PrDy3CoS7 (Cm)

The starting structure is that of MgDy4S7 (Cm), with the Dy on one of its sites replaced by Pr, and Mg replaced by Co.

VASP relaxed the atoms and the lattice in PBE, with PBE PAW potentials (S, Co, Pr_3, Dy_3), a 520 eV cutoff, Gaussian smearing of 0.05 eV and 6×6×2 k-points along the computed cell's own vectors. The spins are collinear and spin–orbit coupling is left out, so no moment has an orbital part. An atom's moment is the part within a sphere round it, so the atoms' moments needn't add up to the cell's. In a test, such moments on V to Ni lay typically 0.2 to 0.4 μB from measured ordered moments. In a test, a search of spin orders like the one below ended with antiparallel spins for three in four known antiferromagnets, and with parallel ones for seven in eight ferromagnets.

Computing times, on virtual CPUs of a shared Intel Xeon server
Method | k-points | Work | Runs | Total CPU time
PBE (VASP) | 6×6×2 | 1 cell of 12 atoms, relaxed | 8 | 18 h
A total includes any relaxation, mostly from another method's geometry, and further runs for band edges, spin states, other properties or references, whose cells and meshes can differ.

A machine-learned potential finds that the relaxed structure, once disturbed, distorts and gains about 9 meV per atom or more. The 4f electrons of Pr are frozen in the core, as in Pr³⁺, so no computed moment includes theirs. By Hund's rules the free ion has 3.2 μB, from spin and orbit together, and a crystal's field can lower that. The 4f electrons of Dy are frozen in the core, as in Dy³⁺, so no computed moment includes theirs. By Hund's rules the free ion has 10 μB, from spin and orbit together, and a crystal's field can lower that. The PBE formation energy is against the pure elements, each relaxed by the same method. It includes the fitted corrections of Wang et al. (2021) that the Materials Project uses: −0.503 eV for each S. In a test on known compounds, such values lay typically 0.05 eV per atom from measured enthalpies, and over 0.18 in one case of ten. It doesn't show whether the crystal is stable against other compounds.

The crystal is monoclinic (Cm). Its 12-atom cell in fractional coordinates:
a, b, c = 6.511, 6.511, 11.652 Å; α, β, γ = 101.58°, 101.58°, 33.9°
S 0.2656 0.2656 0.6591
S 0.7261 0.7261 0.3519
S 0.6608 0.6608 0.0554
S 0.3438 0.3438 0.9576
S 0.9599 0.9599 0.2219
S 0.0446 0.0446 0.7884
S 0.5192 0.5192 0.4768
Co 0.0855 0.0855 0.4013
Pr 0.8899 0.8899 0.5639
Dy 0.2981 0.2981 0.2044
Dy 0.7042 0.7042 0.8139
Dy 0.0023 0.0023 0.0052

Spin moments in μB, without the 4f electrons of Pr and Dy, in the same order of atoms:
PBE: 0.03 0.08 0.00 0.01 0.08 0.01 0.17 2.26 0.02 0.03 0.01 0.02

Property | Method and value
Net spin moment of the 12-atom cell, without the 4f electrons of Pr and Dy | PBE gives 3.00 μB
Formation energy | PBE gives −1.938 eV/atom
Volume | PBE gives 22.45 Å³ per atom

In PBE the state given has parallel spins, and no gap or one of under 0.1 eV. Its spins started with sizes of 4 μB on Co. The crystal was first relaxed from a start with parallel spins, and two other patterns of signs were then tried at that geometry. The first state is the one given. The nearest other had antiparallel spins that cancel, and lay within 1 meV per atom of Co of it, above or below. So small a difference leaves the true order open. The relaxation kept the symmetry of the atoms and their starting spins. Any distortions of under 0.02 Å were then averaged out.